Orthorhombic Pb8Sn2S8TeSe from first principles

Pb8Sn2S8TeSe was modelled from Pb4SnS4Se (I4mm; itself made from Pb4SnS5 by substitution) by replacing 50% of the Se by Te in an ordered pattern.

We optimised the atoms and lattice with plane-wave HSE06 in VASP, keeping the symmetry. For comparison we relaxed it with r2SCAN (VASP).

Computing times, on virtual CPUs of a shared Intel Xeon server
Method | k-points | One run
HSE06 (VASP) | 2×2×2 | 13 min on 16 CPUs
r2SCAN (VASP) | 3×3×3 | 4.9 min on 4 CPUs
revTPSS (VASP) | 3×3×3 | 12 min on 1 CPU
TASK (VASP) | 3×3×3 | 13 min on 2 CPUs
One run is the wall time to compute the 20-atom cell from scratch, at fixed geometry with those k-points, plus any analysis of its bands, orbitals and charges, which differs between methods. Semilocal runs correct the energies, forces and stresses of HSE06 (VASP) for a coarse k-mesh, and a single run's time leaves them out.

A machine-learned potential finds that this structure, once disturbed, distorts and gains at least 5 meV per atom. Spin-orbit coupling is left out of the properties listed below, though the crystal holds Pb and Te. The formation energy's elemental references include the S8 molecule. The HSE06 k-mesh is coarse, which can put its gap about 0.1 eV off.

Orthorhombic, Amm2 (No. 38), with a = 6.000 Å, b = 6.001 Å, c = 31.138 Å
S 2a (0, 0, 0.4999), 2b (1/2, 0, 0.9966), 2a (0, 0, 0.0858), 2b (1/2, 0, 0.5859), 2b (1/2, 0, 0.3961), 2a (0, 0, 0.8957), 2a (0, 0, 0.3052), 2b (1/2, 0, 0.8044)
Te 2b (1/2, 0, 0.1900)
Se 2a (0, 0, 0.6964)
Sn 2a (0, 0, 0.0021), 2b (1/2, 0, 0.5023)
Pb 2a (0, 0, 0.4058), 2b (1/2, 0, 0.9036), 2b (1/2, 0, 0.3087), 2a (0, 0, 0.8076), 2a (0, 0, 0.2144), 2b (1/2, 0, 0.7137), 2b (1/2, 0, 0.0892), 2a (0, 0, 0.5968)

Property | Method and value
Band gap (eV) | HSE06 gives 0.96, r2SCAN gives 0.56
Formation energy (eV/atom) | HSE06 gives −0.475, r2SCAN gives −0.601
Volume per atom (Å³) | HSE06 gives 28.02, r2SCAN gives 27.65
Harmonic-mean electron mass (m_e) | r2SCAN gives 0.513

PBEsol in the program VASP disagrees on the band gap, giving 0.00 eV. TASK in the program VASP disagrees on the band gap, giving 1.35 eV.

At 0 K, the machine-learned potential PET-MAD-S 1.6 finds it unstable, with imaginary vibration at the zone centre (down to 128i cm⁻¹).